Magnetic moments of Sr2MnIn2O6 (I4/mmm)

The starting structure is that of Tl2Ba2CuO6 (I4/mmm), with Cu replaced by Mn, Ba replaced by Sr, and Tl replaced by In.

Method
VASP relaxed the atoms and the lattice in PBE+U, with PBE PAW potentials (O, Mn_pv, Sr_sv, In_d), a 520 eV cutoff, Gaussian smearing of 0.05 eV, U = 3.9 eV on Mn d and 6×6×1 k-points along the computed cell's own vectors. r2SCAN was run once at that geometry, with no U, from the same starting spins. The spins are collinear and spin–orbit coupling is left out, so no moment has an orbital part. An atom's moment is the part within a sphere round it, so the atoms' moments needn't add up to the cell's. In a test, such moments on V to Ni lay typically 0.2 to 0.4 μB from measured ordered moments. In a test, a search of spin orders like the one below ended with antiparallel spins for three in four known antiferromagnets, and with parallel ones for seven in eight ferromagnets.

Computing times, on virtual CPUs of a shared Intel Xeon server
Method | k-points | Work | Runs | Total CPU time
PBE+U (VASP) | 6×6×1 | 1 cell of 22 atoms, relaxed | 10 | 4.5 h
r2SCAN (VASP) | 6×6×1 | 1 cell of 22 atoms, fixed geometry | 1 | 47 min
A total includes any relaxation, mostly from another method's geometry, and further runs for band edges, spin states, other properties or references, whose cells and meshes can differ.

A machine-learned potential finds that the relaxed structure, once disturbed, distorts and gains about 68 meV per atom or more. In a metal, r2SCAN tends to overstate moments. The PBE+U formation energy is against the pure elements, each relaxed by the same method but with no U on Mn. It includes the fitted corrections of Wang et al. (2021) that the Materials Project uses: −0.687 eV for each O and −1.668 eV for each Mn. In a test on known compounds, such values lay typically 0.05 eV per atom from measured enthalpies, and over 0.18 in one case of ten. It doesn't show whether the crystal is stable against other compounds.

Results
Property | Method and value
Net spin moment of the 22-atom cell | PBE+U gives 0.00 μB, r2SCAN gives 0.00 μB
Formation energy | PBE+U gives −2.272 eV/atom
Volume | PBE+U gives 14.71 Å³ per atom

In PBE+U the state given has antiparallel spins that cancel, and no gap or one of under 0.1 eV. Its spins started with sizes of 5 μB on Mn. The cell was doubled to hold this order. The crystal was first relaxed from a start with parallel spins, and two other patterns of signs were then tried at that geometry. The lower lay 3 meV per atom of Mn below the first state, so it was relaxed in its turn and is the one given. The first had parallel spins, with a net moment of 8.53 μB for this cell. So small a difference leaves the true order open. The relaxation kept the symmetry of the atoms and their starting spins. Any distortions of under 0.02 Å were then averaged out.

Structure
The crystal is tetragonal (I4/mmm). Its 22-atom cell in JSON:
{"lattice_angstrom": [[3.8188, 0.0, 0.0], [0.0, 3.8188, 0.0], [0.0, 0.0, 22.1875]], "species": ["O", "O", "O", "O", "O", "O", "O", "O", "O", "O", "O", "O", "Mn", "Mn", "Sr", "Sr", "Sr", "Sr", "In", "In", "In", "In"], "fractional": [[0.0, 0.0, 0.7948], [0.5, 0.5, 0.7052], [0.5, 0.5, 0.892], [0.0, 0.0, 0.608], [0.0, 0.5, 0.0], [0.5, 0.0, 0.0], [0.5, 0.5, 0.2948], [0.0, 0.0, 0.2052], [0.0, 0.0, 0.392], [0.5, 0.5, 0.108], [0.5, 0.0, 0.5], [0.0, 0.5, 0.5], [0.5, 0.5, 0.0], [0.0, 0.0, 0.5], [0.0, 0.0, 0.9171], [0.5, 0.5, 0.5829], [0.5, 0.5, 0.4171], [0.0, 0.0, 0.0829], [0.0, 0.0, 0.7], [0.5, 0.5, 0.8], [0.5, 0.5, 0.2], [0.0, 0.0, 0.3]]}

Spin moments in μB, in the same order of atoms:
PBE+U: 0.01 −0.01 0.00 0.00 0.00 0.00 −0.01 0.01 0.00 0.00 0.00 0.00 4.00 −4.00 0.00 0.00 0.00 0.00 −0.01 0.01 0.01 −0.01
r2SCAN: 0.01 −0.01 0.01 −0.01 0.05 0.05 −0.01 0.01 −0.01 0.01 −0.05 −0.05 3.83 −3.83 0.00 0.00 0.00 0.00 −0.01 0.01 0.01 −0.01